Monoclinic TlMnW2O8 from first principles

The starting structure is that of NaGaW2O8 (P2/c), with Ga replaced by Mn, and Na replaced by Tl.

Method
VASP relaxed the atoms and the lattice in PBE+U, with PBE PAW potentials (O, Mn_pv, W_sv, Tl_d), a 520 eV cutoff, Gaussian smearing of 0.05 eV, U = 3.9 eV on Mn d, U = 6.2 eV on W d and 2×4×5 k-points along the computed cell's own vectors. r2SCAN was run once at that geometry, with no U, from the same starting spins. The spins are collinear and spin–orbit coupling is left out, so no moment has an orbital part. An atom's moment is the part within a sphere round it, so the atoms' moments needn't add up to the cell's. In a test, such moments on V to Ni lay typically 0.2 to 0.4 μB from measured ordered moments. In a test, a search of spin orders like the one below ended with antiparallel spins for three in four known antiferromagnets, and with parallel ones for seven in eight ferromagnets.

Computing times, on virtual CPUs of a shared Intel Xeon server
Method | k-points | Work | Runs | Total CPU time
PBE+U (VASP) | 2×4×5 | 1 cell of 24 atoms, relaxed | 4 | 2.5 h
r2SCAN (VASP) | 2×4×5 | 1 cell of 24 atoms, fixed geometry | 1 | 78 min
A total includes any relaxation, mostly from another method's geometry, and further runs for band edges, spin states, other properties or references, whose cells and meshes can differ.

In a metal, r2SCAN tends to overstate moments. The PBE+U formation energy is against the pure elements, each relaxed by the same method but with no U on Mn or W. It includes the fitted corrections of Wang et al. (2021) that the Materials Project uses: −0.687 eV for each O, −1.668 eV for each Mn and −4.438 eV for each W. In a test on known compounds, such values lay typically 0.05 eV per atom from measured enthalpies, and over 0.18 in one case of ten. It doesn't show whether the crystal is stable against other compounds.

Structure
The crystal is monoclinic, P2/c (No. 13), with a = 10.367 Å, b = 6.004 Å, c = 5.198 Å, β = 92.0°. These and the sites are of the conventional cell, and the computed one has 24 atoms.

Element | Site | Position | Spin moment in PBE+U (μB) | Spin moment in r2SCAN (μB)
O | 4g | 0.3525, 0.3620, 0.3748 | −0.04 | −0.06
O | 4g | 0.6703, 0.0902, 0.5477 | −0.03 | −0.06
O | 4g | 0.1333, 0.1090, 0.5663 | −0.02 | −0.02
O | 4g | 0.1125, 0.3646, 0.1059 | 0.00 | 0.00
Mn | 2e | 0, 0.6665, 1/4 | 4.59 | 4.44
W | 4g | 0.2300, 0.1670, 0.2534 | 0.05 | 0.04
Tl | 2f | 1/2, 0.7023, 1/4 | −0.13 | −0.24

Results
Property | Method and value
Net spin moment of the 24-atom cell | PBE+U gives 9.09 μB, r2SCAN gives 8.30 μB
Formation energy | PBE+U gives −1.981 eV/atom
Volume | PBE+U gives 13.47 Å³ per atom

In PBE+U the state given has parallel spins, and no gap or one of under 0.1 eV. Its spins started with sizes of 5 μB on Mn and 0.6 μB on W. The crystal was first relaxed from a start with parallel spins, and one other pattern of signs was then tried at that geometry. The first state is the one given. The other had antiparallel spins that cancel, and lay 10 meV per atom of Mn above it. An order that wasn't tried may lie lower. The relaxation kept the symmetry of the atoms and their starting spins. Any distortions of under 0.02 Å were then averaged out. r2SCAN reached another spin state than PBE+U did.